Relaxed structures: Ag2S

Films of Ag2S with (010) faces were cut to different thicknesses. Each has the bulk's composition, and bare surfaces. The in-plane lattice was held at the bulk's, and all atoms relaxed.

The (010) surface of Ag2S (Cmcm), 3.5 Å film, relaxed in r2SCAN (VASP):
6
Lattice="4.7368 0 0 0 7.4084 0 0 0 16.1459" pbc="T T F"
S 0 5.556 6.602
Ag 2.368 5.556 7.196
Ag 0 0 8.073
Ag 0 3.704 8.073
Ag 2.368 1.852 8.949
S 0 1.852 9.544

The (010) surface of Ag2S (Cmcm), 3.5 Å film, relaxed in PBEsol (GPAW):
6
Lattice="4.6549 0 0 0 7.1972 0 0 0 16.1459" pbc="T T F"
S 0 5.398 6.569
Ag 2.328 5.398 7.235
Ag 0 0 8.073
Ag 0 3.599 8.073
Ag 2.327 1.799 8.911
S 0 1.799 9.577

The (010) surface of Ag2S (Cmcm), 6.9 Å film, relaxed in r2SCAN (VASP):
12
Lattice="4.7368 0 0 0 7.4084 0 0 0 19.6155" pbc="T T F"
S 0.001 5.556 6.463
Ag 2.369 5.556 7.225
Ag 0 3.741 7.989
Ag 0 7.371 7.989
Ag 2.368 1.852 8.912
S 0 1.852 9.444
S 2.369 5.556 10.171
Ag 0 5.556 10.704
Ag 2.368 0.037 11.626
Ag 2.368 3.667 11.626
Ag 4.736 1.852 12.391
S 2.368 1.852 13.153

The (010) surface of Ag2S (Cmcm), 6.9 Å film, relaxed in PBEsol (GPAW):
12
Lattice="4.6549 0 0 0 7.1972 0 0 0 19.6155" pbc="T T F"
S 0 5.398 6.451
Ag 2.328 5.398 7.31
Ag 0 3.637 8.01
Ag 0 7.158 8.01
Ag 2.327 1.799 8.863
S 0 1.799 9.495
S 2.328 5.398 10.12
Ag 0 5.398 10.753
Ag 2.327 0.039 11.605
Ag 2.327 3.56 11.605
Ag 0 1.799 12.305
S 2.327 1.799 13.165

The (010) surface of Ag2S (Cmcm), 10.4 Å film, relaxed in r2SCAN (VASP):
18
Lattice="4.7368 0 0 0 7.4084 0 0 0 23.0851" pbc="T T F"
S 0 5.556 6.426
Ag 2.368 5.556 7.169
Ag 0 3.765 7.989
Ag 0 7.348 7.989
Ag 2.368 1.852 8.873
S 0 1.852 9.428
S 2.368 5.556 10.028
Ag 0 5.556 10.862
Ag 2.368 0 11.543
Ag 2.368 3.704 11.543
Ag 0 1.852 12.223
S 2.368 1.852 13.057
S 0 5.556 13.657
Ag 2.369 5.556 14.212
Ag 0 0.061 15.096
Ag 0 3.643 15.096
Ag 2.368 1.852 15.916
S 0 1.852 16.659

The (010) surface of Ag2S (Cmcm), 10.4 Å film, relaxed in PBEsol (GPAW):
18
Lattice="4.6549 0 0 0 7.1972 0 0 0 23.0851" pbc="T T F"
S 0 5.398 6.421
Ag 2.328 5.398 7.249
Ag 0 3.662 8.018
Ag 0 7.134 8.018
Ag 2.328 1.799 8.857
S 0 1.799 9.483
S 2.328 5.398 9.996
Ag 0 5.398 10.907
Ag 2.327 0 11.543
Ag 2.327 3.599 11.543
Ag 0 1.799 12.178
S 2.327 1.799 13.089
S 0 5.398 13.602
Ag 2.327 5.398 14.228
Ag 0 0.063 15.067
Ag 0 3.535 15.067
Ag 2.327 1.799 15.836
S 0 1.799 16.664

The (010) surface of Ag2S (Cmcm), 13.9 Å film, relaxed in r2SCAN (VASP):
24
Lattice="4.7368 0 0 0 7.4084 0 0 0 26.5546" pbc="T T F"
S 0 5.556 6.406
Ag 2.368 5.556 7.129
Ag 0 3.774 7.984
Ag 0 7.339 7.984
Ag 2.368 1.852 8.876
S 0 1.852 9.417
S 2.368 5.556 9.99
Ag 0 5.556 10.78
Ag 2.368 3.738 11.556
Ag 2.368 7.374 11.556
Ag 0 1.852 12.165
S 2.368 1.852 13.039
S 0 5.556 13.515
Ag 2.368 5.556 14.39
Ag 0 0.034 14.999
Ag 0 3.67 14.999
Ag 2.368 1.852 15.774
S 0 1.852 16.565
S 2.368 5.556 17.138
Ag 0 5.556 17.679
Ag 2.368 0.069 18.571
Ag 2.368 3.635 18.571
Ag 0 1.852 19.425
S 2.368 1.852 20.148

The (010) surface of Ag2S (Cmcm), 13.9 Å film, relaxed in PBEsol (GPAW):
24
Lattice="4.6549 0 0 0 7.1972 0 0 0 26.5546" pbc="T T F"
S 0 5.398 6.41
Ag 2.328 5.398 7.215
Ag 0 3.671 8.022
Ag 0 7.125 8.022
Ag 2.327 1.799 8.866
S 0 1.799 9.481
S 2.328 5.398 9.965
Ag 0 5.398 10.824
Ag 2.328 3.635 11.564
Ag 2.328 7.161 11.564
Ag 0 1.799 12.154
S 2.328 1.799 13.077
S 0 5.398 13.478
Ag 2.327 5.398 14.401
Ag 0 0.036 14.99
Ag 0 3.562 14.99
Ag 2.327 1.799 15.73
S 0 1.799 16.59
S 2.328 5.398 17.074
Ag 0 5.398 17.688
Ag 2.327 0.072 18.533
Ag 2.327 3.527 18.533
Ag 0 1.799 19.339
S 2.327 1.799 20.145
